Relaxed structures: In3PAsSb

Films of In3PAsSb with (100) faces were cut to different thicknesses. Each has the bulk's composition, and bare surfaces. Indices refer to the conventional cell of the ordered crystal (Imm2). On the tetragonal axes of the simpler crystal in which P and As aren't told apart, (100) is of the type {100}. The in-plane lattice was held at the bulk's, and all atoms relaxed.

The (100) surface of In3PAsSb (Imm2), 4.4 Å film, relaxed in PBE (VASP):
12
Lattice="18.7518 0 0 0 4.4315 0 0 0 15.2157" pbc="T T F"
Sb 14.478 0 5.473
As 7.757 0 6.288
In 15.518 2.216 6.868
P 1.912 0 7.066
In 9.032 2.216 7.053
In 12.247 0 7.206
In 2.871 2.216 8.009
P 11.288 2.216 8.149
In 18.408 0 8.162
In 6.142 0 8.348
As 17.133 2.216 8.928
Sb 5.102 2.216 9.742

The (100) surface of In3PAsSb (Imm2), 6.6 Å film, relaxed in PBE (VASP):
18
Lattice="18.7518 0 0 0 4.4315 0 0 0 17.4314" pbc="T T F"
Sb 13.946 0 6.092
As 7.961 0 6.28
P 1.429 0 6.382
In 2.691 2.216 6.877
In 9.289 2.216 6.942
In 15.461 2.216 6.894
In 0.245 0 8.716
In 6.737 0 8.716
In 12.659 0 8.716
Sb 4.913 2.216 8.716
P 11.173 2.216 8.716
As 17.419 2.216 8.716
In 9.289 2.216 10.489
In 15.461 2.216 10.537
In 2.691 2.216 10.554
P 1.429 0 11.05
As 7.961 0 11.152
Sb 13.946 0 11.34

The (100) surface of In3PAsSb (Imm2), 8.9 Å film, relaxed in PBE (VASP):
24
Lattice="18.7518 0 0 0 4.4315 0 0 0 19.647" pbc="T T F"
As 8.124 0 6.168
Sb 13.997 0 6.189
P 1.262 0 6.352
In 2.509 2.216 6.862
In 9.308 2.216 7.076
In 15.407 2.216 7.191
In 6.559 0 8.345
Sb 4.797 2.216 8.539
In 0.135 0 8.679
In 12.557 0 8.681
P 11.119 2.216 8.88
As 17.362 2.216 8.966
As 7.986 0 10.681
P 1.743 0 10.767
In 3.181 2.216 10.966
In 9.51 2.216 10.968
Sb 14.173 0 11.108
In 15.935 2.216 11.302
In 6.031 0 12.456
In 18.684 0 12.571
In 11.885 0 12.785
P 10.638 2.216 13.296
Sb 4.621 2.216 13.458
As 17.5 2.216 13.479

The (100) surface of In3PAsSb (Imm2), 11.1 Å film, relaxed in PBE (VASP):
30
Lattice="18.7518 0 0 0 4.4315 0 0 0 21.8627" pbc="T T F"
Sb 13.962 0 6.05
As 7.895 0 6.304
P 1.341 0 6.425
In 2.579 2.216 6.913
In 15.391 2.216 7.018
In 9.15 2.216 7.076
In 12.495 0 8.535
In 0.161 0 8.735
In 6.576 0 8.656
Sb 4.807 2.216 8.658
P 11.073 2.216 8.757
As 17.38 2.216 8.764
P 1.596 0 10.931
As 8.055 0 10.931
Sb 14.07 0 10.931
In 3.055 2.216 10.931
In 9.626 2.216 10.931
In 15.813 2.216 10.931
In 0.161 0 13.128
P 11.073 2.216 13.106
As 17.38 2.216 13.099
In 6.576 0 13.207
Sb 4.807 2.216 13.204
In 12.495 0 13.327
In 9.15 2.216 14.787
In 15.391 2.216 14.845
In 2.579 2.216 14.95
P 1.341 0 15.438
As 7.895 0 15.559
Sb 13.962 0 15.812
